Relaxed structures: Zr3Cu4Si2

One point defect at a time was put into Zr3Cu4Si2: Si vacancy; Si interstitial. The perfect cell has 27 atoms. Its lattice was held, and the atoms relaxed.

Zr3Cu4Si2 (P31m), relaxed in PBEsol (Quantum ESPRESSO):
{"group": "P31m", "cell": {"a": 6.287, "c": 3.955}, "sites": [["Cu", "1a", 0, 0, 0.5001], ["Cu", "3c", 0, 0.7542, 0.0001], ["Si", "2b", "1/3", "2/3", 0.9999], ["Zr", "3c", 0, 0.4106, 0.4999]]}

A neutral Si vacancy in Zr3Cu4Si2 (P31m), 27-atom cell, relaxed in PBEsol (Quantum ESPRESSO):
{"group": "R3", "cell": {"a": 10.889, "c": 11.864}, "sites": [["Cu", "9b", 0.0004, 0.332, 0.1666], ["Cu", "9b", 0.159, 0.409, 0.6659], ["Cu", "9b", 0.1631, 0.4135, 0.0003], ["Cu", "9b", 0.1646, 0.4148, 0.3336], ["Si", "3a", 0, 0, 0.3307], ["Si", "3a", 0, 0, 0.6693], ["Si", "9b", 0.0003, 0.6667, 0.3334], ["Zr", "9b", 0.0575, 0.862, 0.1646], ["Zr", "9b", 0.0598, 0.8636, 0.8356], ["Zr", "9b", 0.0598, 0.864, 0.5001]]}

A neutral Si interstitial in Zr3Cu4Si2 (P31m), 27-atom cell, relaxed in PBEsol (Quantum ESPRESSO):
28
Lattice="6.2869 0 3.9547 -3.1434 5.4446 3.9547 -3.1434 -5.4446 3.9547" pbc="T T T"
Cu 0.085 -0.013 2.031
Si -0.126 -3.634 4.034
Si 3.032 -1.859 4.038
Cu -0.87 -1.341 3.986
Cu -0.87 1.314 3.986
Si 3.032 1.832 4.038
Si -0.126 3.608 4.034
Cu 1.458 -0.013 4.13
Cu -0.213 -0.013 5.882
Zr 3.841 -0.013 5.862
Zr -1.944 -3.133 6.008
Zr 1.202 -2.359 5.966
Zr 1.202 2.332 5.966
Zr -1.944 3.106 6.008
Zr 0.126 5.431 6.003
Zr -2.592 -0.013 6.147
Zr 4.36 3.044 6.061
Cu 1.671 -0.013 7.004
Cu -4.904 -0.013 7.827
Cu 2.288 -4.035 8.006
Si 3.026 -1.736 7.997
Cu -0.804 -1.294 8.018
Cu -0.804 1.268 8.018
Si 3.026 1.709 7.997
Cu 2.288 4.009 8.006
Cu 1.401 -0.013 9.103
Zr 1.217 2.374 10.016
Si -0.49 -0.013 10.144
